Relaxed structures: NaAgV2O4F4

In NaAgV2O4F4, one V atom in 8 was replaced by Zr, Mo or Hf. All runs used one cell of 48 atoms, in which the atoms and the lattice relaxed.

NaAgV2O4F4 (P2/c), relaxed in HSE06:
{"group": "P2/c", "cell": {"a": 10.427, "b": 5.974, "c": 4.943, "beta": 90.74}, "sites": [["Ag", "2f", 0.5, 0.185, 0.25], ["F", "4g", 0.1338, 0.1574, 0.6164], ["F", "4g", 0.1416, 0.3907, 0.0316], ["Na", "2e", 0, 0.1794, 0.25], ["O", "4g", 0.3326, 0.4081, 0.4381], ["O", "4g", 0.3573, 0.1585, 0.8649], ["V", "4g", 0.2617, 0.3402, 0.744]]}

NaAgV2O4F4 (P2/c), relaxed in PBEsol:
{"group": "P2/c", "cell": {"a": 10.168, "b": 5.883, "c": 4.941, "beta": 91.82}, "sites": [["Ag", "2f", 0.5, 0.172, 0.25], ["F", "4g", 0.1352, 0.1525, 0.6232], ["F", "4g", 0.1446, 0.3973, 0.0353], ["Na", "2e", 0, 0.182, 0.25], ["O", "4g", 0.3415, 0.403, 0.4367], ["O", "4g", 0.3663, 0.1541, 0.8804], ["V", "4g", 0.2673, 0.3426, 0.7463]]}

Zr substituting for V in NaAgV2O4F4 (P2/c), 1 in 8, spin-polarized, relaxed in HSE06:
48
Lattice="0.2062 6.0015 4.9973 -0.0841 -6.0043 5.0053 10.413 0.2503 0.1391" pbc="T T T"
Na 10.361 -0.849 1.345
Ag 5.164 -0.893 1.361
O 6.858 1.159 1.938
F 1.348 0.725 1.965
O 6.864 -2.198 2.313
F 1.436 -2.303 2.364
F 9.075 2.532 2.76
O 3.639 2.511 3.027
O 3.624 -0.788 3.147
F 8.971 -0.787 3.208
V 2.693 -1.912 3.765
V 7.643 -1.846 3.845
Ag 5.363 1.237 3.811
V 7.838 4.152 3.825
Na 0.097 1.08 3.865
V 2.969 3.965 3.851
F 1.336 -0.884 4.45
F 1.542 5.043 4.368
O 6.89 5.288 4.384
O 6.671 -0.749 4.457
F 1.34 -3.625 4.772
O 6.918 -3.348 4.812
O 7.042 2.685 4.835
F 1.624 2.399 4.895
O 3.467 -2.321 5.222
F 8.91 -2.138 5.279
F 9.073 3.83 5.272
O 3.613 3.646 5.435
O 4.086 -5.055 5.503
F 9.03 -4.828 5.662
O 3.881 1.036 5.735
F 9.011 1.122 5.759
Zr 2.637 -3.994 6.306
V 7.716 -3.746 6.326
Ag 5.17 -1.061 6.322
V 2.894 2.127 6.325
Na 10.41 -0.909 6.375
V 7.726 2.279 6.364
F 1.572 1.023 6.941
O 6.663 1.269 7.01
F 1.57 -2.354 7.299
O 6.994 -2.257 7.319
F 9.019 2.534 7.778
O 3.665 2.527 7.854
F 9.102 -0.794 8.201
O 3.842 -0.911 8.266
Na 0.152 1.017 8.682
Ag 5.336 1.303 8.8

Zr substituting for V in NaAgV2O4F4 (P2/c), 1 in 8, spin-polarized, relaxed in PBEsol:
48
Lattice="0.1622 5.8771 4.9899 -0.0016 -5.8951 5.0139 10.1801 0.1396 0.1812" pbc="T T T"
Na 10.156 -0.958 1.396
Ag 5.129 -0.896 1.435
F 1.291 0.678 1.973
O 6.604 1.031 2.016
O 6.643 -2.215 2.3
F 1.44 -2.315 2.377
F 8.824 2.457 2.802
O 3.667 -0.793 3.124
O 3.628 2.41 3.052
F 8.767 -0.788 3.261
V 2.731 -1.946 3.795
Ag 5.216 1.072 3.828
V 7.446 -1.892 3.869
V 2.92 3.881 3.851
V 7.589 3.966 3.855
Na 10.246 1.187 4.017
F 1.51 4.988 4.369
F 1.381 -0.894 4.46
O 6.445 -0.782 4.521
O 6.633 5.091 4.516
F 1.436 -3.572 4.775
O 6.736 -3.386 4.815
O 6.814 2.481 4.799
F 1.585 2.381 4.875
O 3.555 -2.32 5.264
F 8.722 -2.17 5.324
F 8.829 3.618 5.332
O 3.602 3.581 5.449
O 4.095 -5.167 5.574
F 8.874 -4.823 5.728
O 3.849 0.951 5.672
F 8.855 0.98 5.818
Zr 2.723 -3.994 6.331
V 2.852 2.064 6.313
V 7.542 -3.735 6.357
Ag 5.132 -0.972 6.353
V 7.543 2.141 6.357
Na 10.258 -0.991 6.461
F 1.521 0.927 6.889
O 6.502 1.076 7.027
F 1.615 -2.36 7.341
O 6.804 -2.253 7.322
F 8.792 2.457 7.822
O 3.636 2.42 7.855
O 3.872 -0.874 8.2
F 8.937 -0.824 8.296
Ag 5.263 1.118 8.781
Na 10.329 1.162 8.856

Zr substituting for V in NaAgV2O4F4 (P2/c), 1 in 8, spin-polarized, relaxed in r2SCAN:
48
Lattice="0.1315 5.8326 4.9988 0.0018 -5.8488 5.0206 10.239 0.1082 0.1527" pbc="T T T"
Na 10.209 -0.961 1.361
Ag 5.149 -0.921 1.423
F 1.256 0.662 1.993
O 6.684 0.954 1.985
O 6.73 -2.242 2.293
F 1.408 -2.287 2.371
F 8.893 2.384 2.781
O 3.6 2.421 3.045
O 3.615 -0.75 3.126
F 8.86 -0.806 3.228
V 2.695 -1.908 3.786
Ag 5.224 1.072 3.826
V 7.652 3.918 3.839
V 7.536 -1.9 3.852
V 2.891 3.879 3.853
Na 10.278 1.112 4
F 1.473 4.977 4.389
F 1.341 -0.871 4.47
O 6.541 -0.794 4.484
O 6.696 5.041 4.474
F 1.406 -3.557 4.769
O 6.815 -3.397 4.811
O 6.867 2.432 4.8
F 1.547 2.351 4.872
O 3.524 -2.295 5.245
F 8.805 -2.179 5.307
F 8.889 3.567 5.309
O 3.559 3.567 5.452
O 4.105 -5.105 5.604
F 8.951 -4.845 5.701
O 3.8 0.929 5.69
F 8.902 0.915 5.792
Zr 2.685 -3.962 6.34
V 7.619 -3.764 6.347
Ag 5.159 -1.01 6.34
V 2.803 2.034 6.316
Na 10.305 -0.963 6.442
V 7.589 2.07 6.352
F 1.469 0.9 6.901
O 6.546 1.009 7.004
F 1.585 -2.31 7.343
O 6.874 -2.282 7.319
O 3.583 2.411 7.849
F 8.846 2.377 7.81
O 3.84 -0.823 8.227
F 9.002 -0.833 8.269
Ag 5.251 1.128 8.799
Na 10.358 1.083 8.843

Mo substituting for V in NaAgV2O4F4 (P2/c), 1 in 8, spin-polarized, relaxed in HSE06:
48
Lattice="0.0234 5.9983 5.0028 0.0478 -5.9844 4.9861 10.436 -0.021 0.0861" pbc="T T T"
Ag 5.28 -1.138 1.318
Na 10.368 -1.051 1.306
O 6.721 0.924 1.884
F 1.342 0.986 1.861
F 1.476 -2.231 2.241
O 6.998 -2.487 2.257
F 8.97 2.29 2.73
O 3.5 2.413 2.921
F 9.062 -0.989 3.158
O 3.804 -0.862 3.173
V 2.697 -1.916 3.652
V 7.747 -2.09 3.784
Na 0.044 1.044 3.777
V 7.714 3.911 3.778
Ag 5.283 1.004 3.859
V 2.751 3.959 3.884
O 6.759 -1.007 4.383
F 1.378 -0.84 4.449
O 6.727 5.002 4.361
F 1.423 5.066 4.447
F 1.494 -3.596 4.802
O 7.015 -3.585 4.75
F 1.527 2.366 4.845
O 6.988 2.42 4.755
F 9.009 -2.377 5.219
F 8.973 3.627 5.225
O 3.504 -2.428 5.416
O 3.53 3.558 5.352
F 9.085 -5.072 5.645
O 3.832 -5.086 5.668
O 3.757 0.936 5.725
F 9.074 0.94 5.655
Na 0.055 -1.072 6.236
V 7.756 -3.975 6.28
Mo 2.846 -3.854 6.275
Ag 5.279 -1.069 6.295
V 2.768 2.025 6.318
V 7.747 2.028 6.276
O 6.76 0.933 6.864
F 1.409 0.975 6.939
O 7.023 -2.475 7.239
F 1.548 -2.368 7.368
F 9.01 2.312 7.719
O 3.497 2.447 7.798
F 9.104 -0.988 8.145
O 3.791 -0.974 8.218
Ag 5.286 1.136 8.727
Na 10.465 1.059 8.823

Mo substituting for V in NaAgV2O4F4 (P2/c), 1 in 8, spin-polarized, relaxed in PBEsol:
48
Lattice="0.0842 5.908 4.9805 0.0708 -5.9065 4.9789 10.1841 0.0115 0.1747" pbc="T T T"
Ag 5.175 -1.037 1.336
Na 10.123 -1.041 1.416
F 1.346 0.906 1.859
O 6.472 0.914 2.011
O 6.756 -2.389 2.304
F 1.513 -2.242 2.262
F 8.745 2.326 2.813
O 3.541 2.377 2.917
O 3.829 -0.824 3.145
F 8.848 -0.914 3.281
V 2.749 -1.916 3.673
V 7.522 3.869 3.835
V 7.523 -2.047 3.862
Ag 5.218 0.994 3.885
Na 10.242 1.07 3.935
V 2.786 3.905 3.869
F 1.412 -0.837 4.404
F 1.447 5.018 4.425
O 6.527 -0.943 4.517
O 6.532 4.989 4.472
F 1.489 -3.538 4.804
O 6.776 -3.545 4.785
F 1.569 2.353 4.828
O 6.791 2.39 4.786
F 8.789 -2.368 5.31
F 8.795 3.561 5.295
O 3.536 -2.38 5.364
O 3.59 3.542 5.354
O 3.85 -5.061 5.618
O 3.828 0.906 5.657
F 8.872 -5.017 5.75
F 8.912 0.918 5.754
V 7.541 -3.887 6.339
Mo 2.845 -3.815 6.268
Ag 5.192 -0.989 6.333
V 2.812 2.001 6.299
V 7.577 2.042 6.336
Na 10.267 -1.061 6.378
F 1.467 0.925 6.918
O 6.585 0.92 6.97
F 1.572 -2.366 7.345
O 6.81 -2.39 7.267
F 8.846 2.35 7.794
O 3.593 2.428 7.802
O 3.841 -0.916 8.139
F 8.938 -0.926 8.225
Ag 5.24 1.032 8.74
Na 10.273 1.049 8.891

Mo substituting for V in NaAgV2O4F4 (P2/c), 1 in 8, spin-polarized, relaxed in r2SCAN:
48
Lattice="0.0437 5.8733 4.9982 0.0695 -5.8584 4.9801 10.254 -0.0221 0.1312" pbc="T T T"
Ag 5.211 -1.077 1.313
Na 10.202 -1.021 1.368
F 1.296 0.905 1.858
O 6.557 0.866 1.963
F 1.467 -2.23 2.238
O 6.85 -2.405 2.276
F 8.819 2.272 2.785
O 3.488 2.343 2.93
O 3.79 -0.814 3.14
F 8.937 -0.914 3.221
V 2.691 -1.886 3.658
V 7.613 -2.035 3.824
Na 0.044 1.019 3.763
V 7.586 3.842 3.812
Ag 5.216 0.984 3.876
V 2.73 3.887 3.883
F 1.367 -0.796 4.43
F 1.403 5.01 4.449
O 6.596 4.956 4.431
O 6.621 -0.932 4.455
F 1.477 -3.511 4.786
O 6.86 -3.531 4.764
F 1.511 2.331 4.835
O 6.852 2.357 4.773
F 8.872 -2.346 5.277
F 8.853 3.538 5.273
O 3.514 -2.365 5.4
O 3.536 3.502 5.362
O 3.81 -5.048 5.639
F 8.954 -5.008 5.7
O 3.751 0.865 5.679
F 8.973 0.879 5.708
Na 0.076 -1.014 6.224
V 7.622 -3.89 6.313
Mo 2.827 -3.796 6.271
Ag 5.208 -1.006 6.308
V 2.756 1.967 6.314
V 7.639 1.988 6.313
F 1.398 0.9 6.928
O 6.652 0.869 6.928
O 6.883 -2.39 7.251
F 1.534 -2.323 7.358
F 8.9 2.293 7.773
O 3.522 2.369 7.807
O 3.794 -0.899 8.175
F 9.003 -0.915 8.19
Ag 5.239 1.039 8.736
Na 10.313 0.996 8.867

Hf substituting for V in NaAgV2O4F4 (P2/c), 1 in 8, spin-polarized, relaxed in HSE06:
48
Lattice="0.1999 5.9994 4.9987 -0.0791 -6.0065 5.0116 10.402 0.2399 0.138" pbc="T T T"
Na 10.35 -0.85 1.344
Ag 5.161 -0.885 1.372
O 6.852 1.15 1.938
F 1.364 0.733 1.966
O 6.852 -2.211 2.314
F 1.431 -2.295 2.367
F 9.07 2.523 2.756
O 3.628 2.514 3.028
O 3.629 -0.797 3.157
F 8.958 -0.796 3.208
V 2.691 -1.919 3.764
V 7.631 -1.857 3.845
Ag 5.353 1.237 3.809
V 7.831 4.136 3.829
Na 0.096 1.077 3.863
V 2.966 3.964 3.857
F 1.53 5.031 4.359
O 6.884 5.265 4.395
F 1.338 -0.892 4.455
O 6.657 -0.762 4.457
F 1.342 -3.647 4.771
O 6.911 -3.359 4.817
O 7.037 2.666 4.835
F 1.619 2.398 4.896
O 3.464 -2.337 5.227
F 8.901 -2.146 5.279
F 9.069 3.815 5.271
O 3.61 3.647 5.439
O 4.076 -5.084 5.542
F 9.027 -4.836 5.666
O 3.874 1.033 5.735
F 9.01 1.108 5.765
Hf 2.629 -3.971 6.31
V 7.711 -3.754 6.331
Ag 5.172 -1.056 6.334
V 2.886 2.123 6.325
Na 10.391 -0.908 6.377
V 7.718 2.262 6.367
F 1.563 1.019 6.94
O 6.661 1.248 7.008
F 1.562 -2.363 7.287
O 6.991 -2.27 7.326
F 9.005 2.523 7.783
O 3.65 2.525 7.853
F 9.097 -0.805 8.21
O 3.837 -0.91 8.273
Na 0.141 1.003 8.681
Ag 5.321 1.3 8.826

Hf substituting for V in NaAgV2O4F4 (P2/c), 1 in 8, spin-polarized, relaxed in PBEsol:
48
Lattice="0.1662 5.8775 4.9885 -0.0027 -5.898 5.0155 10.1696 0.144 0.1843" pbc="T T T"
Ag 5.119 -0.888 1.438
Na 10.146 -0.945 1.396
F 1.315 0.689 1.972
O 6.601 1.029 2.019
O 6.634 -2.214 2.303
F 1.436 -2.31 2.379
F 8.82 2.456 2.804
O 3.624 2.417 3.046
O 3.666 -0.793 3.132
F 8.761 -0.79 3.264
V 2.726 -1.946 3.794
Ag 5.213 1.077 3.827
V 7.439 -1.895 3.872
V 2.924 3.884 3.852
V 7.585 3.965 3.858
Na 10.243 1.19 4.018
F 1.507 4.984 4.359
F 1.376 -0.897 4.461
O 6.439 -0.785 4.525
O 6.628 5.09 4.518
F 1.434 -3.585 4.779
O 6.729 -3.389 4.819
O 6.808 2.48 4.802
F 1.587 2.385 4.874
O 3.547 -2.324 5.269
F 8.715 -2.174 5.326
F 8.825 3.618 5.334
O 3.605 3.585 5.449
O 4.08 -5.159 5.588
F 8.868 -4.827 5.733
O 3.85 0.953 5.67
F 8.847 0.979 5.82
Hf 2.717 -3.968 6.33
V 2.853 2.066 6.311
V 7.536 -3.737 6.361
Ag 5.13 -0.971 6.356
V 7.536 2.141 6.361
Na 10.238 -0.983 6.462
F 1.521 0.93 6.887
O 6.495 1.077 7.033
F 1.611 -2.363 7.328
O 6.798 -2.257 7.326
F 8.786 2.454 7.824
O 3.635 2.423 7.853
O 3.872 -0.87 8.203
F 8.93 -0.826 8.301
Ag 5.257 1.118 8.793
Na 10.321 1.159 8.858

Hf substituting for V in NaAgV2O4F4 (P2/c), 1 in 8, spin-polarized, relaxed in r2SCAN:
48
Lattice="0.1326 5.8346 4.9971 0.0029 -5.8542 5.023 10.2219 0.1083 0.1551" pbc="T T T"
Na 10.197 -0.953 1.365
Ag 5.136 -0.914 1.423
F 1.285 0.668 1.986
O 6.675 0.956 1.985
O 6.717 -2.24 2.298
F 1.407 -2.289 2.373
F 8.882 2.388 2.784
O 3.589 2.42 3.038
O 3.621 -0.761 3.137
F 8.85 -0.806 3.232
V 2.693 -1.916 3.785
Ag 5.214 1.07 3.819
V 7.639 3.92 3.844
V 7.525 -1.901 3.856
V 2.887 3.874 3.853
Na 10.265 1.106 3.993
F 1.459 4.959 4.374
F 1.34 -0.88 4.47
O 6.532 -0.794 4.49
O 6.682 5.043 4.478
F 1.407 -3.578 4.772
O 6.804 -3.398 4.816
O 6.855 2.434 4.803
F 1.545 2.345 4.87
O 3.515 -2.307 5.253
F 8.795 -2.181 5.311
F 8.876 3.573 5.312
O 3.557 3.563 5.451
O 4.081 -5.106 5.618
F 8.944 -4.846 5.709
O 3.798 0.925 5.688
F 8.89 0.919 5.792
Hf 2.677 -3.939 6.337
Ag 5.154 -1.007 6.348
V 2.801 2.029 6.314
V 7.609 -3.765 6.351
Na 10.284 -0.955 6.445
V 7.576 2.072 6.356
F 1.468 0.896 6.901
O 6.536 1.011 7.01
F 1.578 -2.325 7.325
O 6.863 -2.285 7.325
O 3.58 2.407 7.847
F 8.834 2.379 7.814
O 3.832 -0.829 8.231
F 8.988 -0.833 8.273
Ag 5.24 1.124 8.813
Na 10.339 1.075 8.844
